Relaxed structures: Cu2HgSnS4

In Cu2HgSnS4, one Hg atom in 4 was replaced by Mg, P or Mo. All runs used one cell of 32 atoms, in which the atoms and the lattice relaxed.

Mg substituting for Hg in Cu2HgSnS4 (I-42m), 1 in 4, relaxed in r2SCAN:
{"group": "I-4m2", "cell": {"a": 7.88, "c": 21.797}, "sites": [["Cu", "16j", 0.2476, 0.2481, 0.1241], ["Hg", "2b", 0, 0, 0.5], ["Hg", "2c", 0, 0.5, 0.25], ["Hg", "2d", 0, 0.5, 0.75], ["Mg", "2a", 0, 0, 0], ["S", "8i", 0, 0.2385, 0.82], ["S", "8i", 0, 0.2419, 0.3218], ["S", "8i", 0, 0.2528, 0.0669], ["S", "8i", 0, 0.2599, 0.571], ["Sn", "4e", 0, 0, 0.2515], ["Sn", "4f", 0, 0.5, 0.5006]]}

Mg substituting for Hg in Cu2HgSnS4 (I-42m), 1 in 4, relaxed in PBEsol:
{"group": "I-4m2", "cell": {"a": 7.817, "c": 21.66}, "sites": [["Cu", "16j", 0.2479, 0.2484, 0.1242], ["Hg", "2b", 0, 0, 0.5], ["Hg", "2c", 0, 0.5, 0.25], ["Hg", "2d", 0, 0.5, 0.75], ["Mg", "2a", 0, 0, 0], ["S", "8i", 0, 0.2411, 0.821], ["S", "8i", 0, 0.2439, 0.3225], ["S", "8i", 0, 0.2519, 0.0684], ["S", "8i", 0, 0.2575, 0.5718], ["Sn", "4e", 0, 0, 0.2513], ["Sn", "4f", 0, 0.5, 0.5005]]}

Mg substituting for Hg in Cu2HgSnS4 (I-42m), 1 in 4, relaxed in r2SCAN+rVV10:
{"group": "I-4m2", "cell": {"a": 7.846, "c": 21.688}, "sites": [["Cu", "16j", 0.2474, 0.2482, 0.1241], ["Hg", "2b", 0, 0, 0.5], ["Hg", "2c", 0, 0.5, 0.25], ["Hg", "2d", 0, 0.5, 0.75], ["Mg", "2a", 0, 0, 0], ["S", "8i", 0, 0.2388, 0.8202], ["S", "8i", 0, 0.2424, 0.322], ["S", "8i", 0, 0.2524, 0.0671], ["S", "8i", 0, 0.2595, 0.5712], ["Sn", "4e", 0, 0, 0.2516], ["Sn", "4f", 0, 0.5, 0.5006]]}

Mg substituting for Hg in Cu2HgSnS4 (I-42m), 1 in 4, relaxed in HISS:
{"group": "I-4m2", "cell": {"a": 7.881, "c": 21.791}, "sites": [["Cu", "16j", 0.2475, 0.2486, 0.1242], ["Hg", "2b", 0, 0, 0.5], ["Hg", "2c", 0, 0.5, 0.25], ["Hg", "2d", 0, 0.5, 0.75], ["Mg", "2a", 0, 0, 0], ["S", "8i", 0, 0.2376, 0.8175], ["S", "8i", 0, 0.24, 0.3188], ["S", "8i", 0, 0.2556, 0.065], ["S", "8i", 0, 0.2611, 0.5683], ["Sn", "4e", 0, 0, 0.2512], ["Sn", "4f", 0, 0.5, 0.5004]]}

Mg substituting for Hg in Cu2HgSnS4 (I-42m), 1 in 4, relaxed in HSE06:
{"group": "I-4m2", "cell": {"a": 7.917, "c": 21.88}, "sites": [["Cu", "16j", 0.2473, 0.2485, 0.1241], ["Hg", "2b", 0, 0, 0.5], ["Hg", "2c", 0, 0.5, 0.25], ["Hg", "2d", 0, 0.5, 0.75], ["Mg", "2a", 0, 0, 0], ["S", "8i", 0, 0.2379, 0.8182], ["S", "8i", 0, 0.2406, 0.3197], ["S", "8i", 0, 0.2545, 0.0654], ["S", "8i", 0, 0.2606, 0.5691], ["Sn", "4e", 0, 0, 0.2513], ["Sn", "4f", 0, 0.5, 0.5005]]}

P substituting for Hg in Cu2HgSnS4 (I-42m), 1 in 4, relaxed in r2SCAN:
32
Lattice="5.5717 -5.5717 0.2523 -5.5832 -5.5832 0 -0.2496 -5.3336 -10.787" pbc="T T T"
Sn 2.568 -8.16 -10.642
P -0.189 -5.403 -10.457
Sn 2.206 -13.381 -10.385
S -1.499 -12.517 -9.183
S -4.333 -10.02 -9.23
S 1.342 -9.676 -9.183
S -1.155 -6.842 -9.23
Cu -0.1 -13.933 -7.993
Cu 2.758 -11.075 -7.993
Cu -2.878 -11.203 -7.901
Cu 0.028 -8.297 -7.901
S 1.277 -12.452 -6.843
S -1.452 -9.723 -6.825
S 4.069 -9.661 -6.678
S 1.237 -6.828 -6.62
Sn -0.088 -11.087 -5.293
Hg -2.939 -8.236 -5.342
Sn -0.219 -5.373 -5.299
Hg 2.674 -8.266 -5.041
S -1.593 -6.717 -3.782
S 1.125 -3.998 -3.782
S 1.165 -9.755 -3.663
S 4.163 -6.756 -3.663
Cu -0.205 -8.153 -2.656
Cu 2.562 -5.387 -2.656
Cu -3.039 -5.412 -2.494
Cu -0.18 -2.553 -2.494
S -1.653 -9.522 -1.613
S 1.286 -6.878 -1.562
S -1.689 -3.903 -1.394
S -4.321 -6.854 -1.138
Hg -0.195 -5.397 -0.068

P substituting for Hg in Cu2HgSnS4 (I-42m), 1 in 4, relaxed in PBEsol:
32
Lattice="5.5124 -5.5124 0.2498 -5.5298 -5.5298 0 -0.2494 -5.2804 -10.7078" pbc="T T T"
Sn 2.531 -8.069 -10.569
P -0.205 -5.334 -10.388
Sn 2.151 -13.219 -10.277
S -4.274 -9.925 -9.158
S -1.143 -6.794 -9.158
S -1.472 -12.379 -9.103
S 1.311 -9.596 -9.103
Cu -0.092 -13.799 -7.961
Cu 2.731 -10.976 -7.961
Cu -2.842 -11.092 -7.833
Cu 0.024 -8.227 -7.833
S 1.27 -12.338 -6.828
S -1.461 -9.608 -6.782
S 4.02 -9.558 -6.675
S 1.229 -6.768 -6.592
Hg -2.929 -8.139 -5.306
Sn -0.225 -5.314 -5.251
Sn -0.09 -10.978 -5.249
Hg 2.655 -8.193 -5.036
S -1.602 -6.663 -3.724
S 1.124 -3.936 -3.724
S 1.165 -9.635 -3.617
S 4.097 -6.703 -3.617
Cu -0.215 -8.081 -2.641
Cu 2.543 -5.323 -2.641
Cu -3.013 -5.35 -2.464
Cu -0.189 -2.525 -2.464
S -1.591 -9.477 -1.582
S 1.258 -6.796 -1.562
S -1.678 -3.86 -1.375
S -4.295 -6.773 -1.173
Hg -0.198 -5.34 -0.059

P substituting for Hg in Cu2HgSnS4 (I-42m), 1 in 4, relaxed in r2SCAN+rVV10:
32
Lattice="5.5369 -5.5369 0.2584 -5.5535 -5.5535 0 -0.2579 -5.2956 -10.7331" pbc="T T T"
Sn 2.544 -8.106 -10.588
P -0.201 -5.362 -10.401
Sn 2.143 -13.259 -10.294
S -4.294 -9.97 -9.188
S -1.145 -6.822 -9.188
S -1.486 -12.44 -9.139
S 1.325 -9.63 -9.139
Cu -0.092 -13.854 -7.966
Cu 2.739 -11.023 -7.966
Cu -2.858 -11.147 -7.85
Cu 0.031 -8.258 -7.85
S 1.268 -12.384 -6.807
S -1.456 -9.66 -6.787
S 4.038 -9.6 -6.661
S 1.23 -6.792 -6.579
Sn -0.094 -11.022 -5.264
Hg -2.93 -8.185 -5.302
Sn -0.227 -5.335 -5.275
Hg 2.665 -8.227 -5.009
S -1.599 -6.666 -3.751
S 1.104 -3.963 -3.751
S 1.152 -9.693 -3.636
S 4.131 -6.714 -3.636
Cu -0.214 -8.101 -2.647
Cu 2.539 -5.348 -2.647
Cu -3.035 -5.374 -2.465
Cu -0.188 -2.527 -2.465
S -1.631 -9.484 -1.6
S 1.263 -6.825 -1.549
S -1.713 -3.849 -1.376
S -4.303 -6.813 -1.142
Hg -0.222 -5.34 -0.077

P substituting for Hg in Cu2HgSnS4 (I-42m), 1 in 4, relaxed in HSE06:
32
Lattice="5.6245 -5.6245 0.1919 -5.6241 -5.6241 0 -0.1872 -5.437 -10.8043" pbc="T T T"
Sn 2.645 -8.277 -10.664
P -0.145 -5.488 -10.605
Sn 2.478 -13.735 -10.485
S -4.408 -10.081 -9.324
S -1.176 -6.849 -9.324
S -1.51 -12.635 -9.227
S 1.378 -9.747 -9.227
Cu -0.097 -14.065 -8.014
Cu -2.901 -11.267 -7.964
Cu 2.808 -11.16 -8.014
Cu 0.01 -8.356 -7.964
S 1.31 -12.566 -6.841
S -1.437 -9.82 -6.833
S 4.136 -9.768 -6.681
S 1.25 -6.883 -6.663
Sn -0.064 -11.193 -5.351
Hg -2.921 -8.335 -5.335
Sn -0.18 -5.453 -5.323
Hg 2.695 -8.328 -5.126
S 1.211 -9.867 -3.763
S -1.518 -6.821 -3.842
S 4.234 -6.844 -3.763
S 1.189 -4.115 -3.842
Cu -0.106 -8.273 -2.645
Cu -2.998 -5.494 -2.566
Cu 2.641 -5.526 -2.645
Cu -0.138 -2.635 -2.566
S -1.755 -9.502 -1.669
S 1.405 -7.038 -1.453
S -1.58 -4.053 -1.409
S -4.339 -6.918 -1.098
Hg -0.094 -5.539 -0.036

Mo substituting for Hg in Cu2HgSnS4 (I-42m), 1 in 4, spin-polarized, relaxed in r2SCAN:
{"group": "I-4m2", "cell": {"a": 7.94, "c": 21.55}, "sites": [["Cu", "16j", 0.2423, 0.2471, 0.8762], ["Hg", "2b", 0, 0, 0.5], ["Hg", "2c", 0, 0.5, 0.25], ["Hg", "2d", 0, 0.5, 0.75], ["Mo", "2a", 0, 0, 0], ["S", "8i", 0, 0.2232, 0.0674], ["S", "8i", 0, 0.2357, 0.8168], ["S", "8i", 0, 0.2486, 0.3256], ["S", "8i", 0, 0.2606, 0.5719], ["Sn", "4e", 0, 0, 0.2566], ["Sn", "4f", 0, 0.5, 0.0028]]}

Mo substituting for Hg in Cu2HgSnS4 (I-42m), 1 in 4, spin-polarized, relaxed in PBEsol:
{"group": "I-4m2", "cell": {"a": 7.868, "c": 21.407}, "sites": [["Cu", "16j", 0.2427, 0.2471, 0.8763], ["Hg", "2b", 0, 0, 0.5], ["Hg", "2c", 0, 0.5, 0.25], ["Hg", "2d", 0, 0.5, 0.75], ["Mo", "2a", 0, 0, 0], ["S", "8i", 0, 0.222, 0.0677], ["S", "8i", 0, 0.2382, 0.8181], ["S", "8i", 0, 0.2526, 0.3269], ["S", "8i", 0, 0.2588, 0.5723], ["Sn", "4e", 0, 0, 0.2568], ["Sn", "4f", 0, 0.5, 0.0031]]}

Mo substituting for Hg in Cu2HgSnS4 (I-42m), 1 in 4, spin-polarized, relaxed in r2SCAN+rVV10:
{"group": "I-4m2", "cell": {"a": 7.91, "c": 21.399}, "sites": [["Cu", "16j", 0.2422, 0.2471, 0.8763], ["Hg", "2b", 0, 0, 0.5], ["Hg", "2c", 0, 0.5, 0.25], ["Hg", "2d", 0, 0.5, 0.75], ["Mo", "2a", 0, 0, 0], ["S", "8i", 0, 0.2235, 0.0677], ["S", "8i", 0, 0.2359, 0.8169], ["S", "8i", 0, 0.2493, 0.326], ["S", "8i", 0, 0.261, 0.5718], ["Sn", "4e", 0, 0, 0.2569], ["Sn", "4f", 0, 0.5, 0.0035]]}
